Relaxed structures: HfC

Films of HfC with (001) faces were cut to different thicknesses. Each has the bulk's composition, and bare surfaces. The in-plane lattice was held at the bulk's, and all atoms relaxed.

The (001) surface of HfC (Fm-3m), 7.0 Å film, relaxed in PBE (VASP):
6
Lattice="3.286 0 0 0 3.286 0 0 0 17.647" pbc="T T F"
C 0 0 6.511
Hf 1.643 1.643 6.59
Hf 0 0 8.824
C 1.643 1.643 8.824
C 0 0 11.136
Hf 1.643 1.643 11.057

The (001) surface of HfC (Fm-3m), 11.6 Å film, relaxed in PBE (VASP):
10
Lattice="3.286 0 0 0 3.286 0 0 0 22.294" pbc="T T F"
C 0 0 6.49
Hf 1.643 1.643 6.585
Hf 0 0 8.847
C 1.643 1.643 8.808
C 0 0 11.147
Hf 1.643 1.643 11.147
Hf 0 0 13.447
C 1.643 1.643 13.486
Hf 1.643 1.643 15.709
C 0 0 15.804
